Computed properties of BaSeSO6 (R3)

BaSeSO6 was modelled from CaS2O6 (R3) by replacing Ca by Ba, then replacing 50% of the S by Se in an ordered pattern.

Method
Our DFT code relaxed the cell in rVV10, with our DFT code's soft PAW datasets, plane waves to 420 eV, Gaussian smearing of 0.02 eV. A copy was also relaxed with the hybrid HSE06+D3(BJ) (our DFT code).

Computing times, on virtual CPUs of a shared AMD EPYC server
Method | k-points | One run
rVV10 (our DFT code) | 6×6×6 | 41 s on 1 CPU
r2SCAN+D3(BJ) (VASP) | 6×6×6 | not given
DSH (VASP) | 3×3×3 | not given
HSE06+D3(BJ) (our DFT code) | 3×3×3 | 47 s on 1 CPU
One run is the wall time to compute the 9-atom cell from scratch, at fixed geometry with those k-points, plus any analysis of its bands, orbitals and charges, which differs between methods. One run of DSH (VASP) leaves out the run for its permittivity. Semilocal runs correct the energies, forces and stresses of HSE06+D3(BJ) (our DFT code) for a coarse k-mesh, and a single run's time leaves them out.

The formation energy's elemental references include the S8 molecule. HSE06+D3(BJ) (our DFT code): In tests on layered crystals, this functional made a layer's own lattice about 1% too small, and put the layers about 3% too close. The HSE06+D3(BJ) k-mesh is coarse, which can put its gap about 0.05 eV off. The geometry comes from the rVV10 functional, which tends to make lattice constants too large, by up to about 3%.

Structure
The crystal is trigonal (R3). Its primitive cell in POSCAR format:
BaSeSO6
1.0
3.1933 1.8436 5.6095
-3.1933 1.8436 5.6095
0 -3.6873 5.6095
O Se S Ba
6 1 1 1
Direct
0.3196 0.6486 0.7522
0.6486 0.7522 0.3196
0.7522 0.3196 0.6486
0.8665 0.4735 0.9452
0.4735 0.9452 0.8665
0.9452 0.8665 0.4735
0.7348 0.7348 0.7348
0.5914 0.5914 0.5914
0.9996 0.9996 0.9996

Properties
Property | Method and value
Band gap (eV) | rVV10 gives 3.06, HSE06+D3(BJ) gives 5.53
Formation energy (eV/atom) | rVV10 gives −1.470, HSE06+D3(BJ) gives −1.497
Volume per atom (Å³) | rVV10 gives 22.02, HSE06+D3(BJ) gives 21.53
Bulk modulus (GPa) | rVV10 gives 7, HSE06+D3(BJ) gives 9

In rVV10 the gap is direct; the valence edge is mainly O p. The hybrid DSH in the program VASP disagrees on the band gap, giving 7.22 eV.

Stability
At 0 K, rVV10 finds no imaginary vibration at the zone centre, though local-orbital optB88-vdW in the program CP2K finds it unstable against strain.